Crystal record: Ti2AlCu (P4mm)

Ti2AlCu was built from Ti2RuCu (P4mm; itself made from TiCu by substitution) by replacing Ru by Al.

Method
The geometry is from PBEsol (420 eV cutoff) under symmetry constraints. Values from the machine-learned potential PET-OMat-S follow a separate relaxation.

Computing times, on virtual CPUs of a shared Intel Xeon (Granite Rapids) server
Method | k-points | One run
PBEsol | 13×13×7 | 48 s on 1 CPU
PET-OMat-S | n/a | under 1 s on 1 CPU
One run is the wall time to compute the 4-atom cell from scratch, at fixed geometry with those k-points, plus any analysis of its bands, orbitals and charges, which differs between methods.

The cell's proportions changed by 41% as it relaxed. The plasma energy is the unscreened one, from the bands' slopes on the Fermi surface, which was sampled on a fine grid of its own, and not on the k-mesh. It is not the plasmon's energy, which is shifted by transitions between bands. Among metals that have been measured, Drude fits to optical data mostly come within 10% of such values for simple and noble metals. They are up to about 40% lower for transition metals and their compounds, and lower still for strongly correlated ones. The mean over directions is a root mean square. The product ρλ of resistivity and mean free path follows from the Fermi surface alone, which was sampled on a fine grid of its own, and not on the k-mesh. It assumes one mean free path λ for all electrons, and gives neither ρ nor λ by itself. The smaller it is, the less resistivity a thin film's or wire's surfaces add. As a guide to real films it is rough: among metals that have been measured, fits to resistivity against thickness match it for some, and are larger for most, at times tenfold. The mean over directions is a harmonic one, and can be far from the value in any one direction: here the values in the basal plane and along c differ by a factor of up to 2.1.

Structure
The crystal is tetragonal (P4mm). Its primitive cell in JSON:
{"lattice_angstrom": [[2.8505, 0.0, 0.0], [0.0, 2.8505, 0.0], [0.0, 0.0, 7.3118]], "species": ["Ti", "Ti", "Cu", "Al"], "fractional": [[0.0, 0.0, 0.3709], [0.5, 0.5, 0.6444], [0.0, 0.0, 0.8888], [0.5, 0.5, 0.0959]]}

Stability
At 0 K, PBEsol finds no imaginary vibration in a supercell of 72 atoms.

Properties
Formation energy (eV/atom): PBEsol gives −0.240, PET-OMat-S gives −0.242
Volume per atom (Å³): PBEsol gives 14.85, PET-OMat-S gives 15.34
Drude plasma energy (mean over directions), in eV: PBEsol gives 3.52
Resistivity times mean free path, ρλ (mean over directions), in 10⁻¹⁶ Ω m²: PBEsol gives 11.9

It has no band gap in PBEsol, and the states at the Fermi level are mainly Ti d.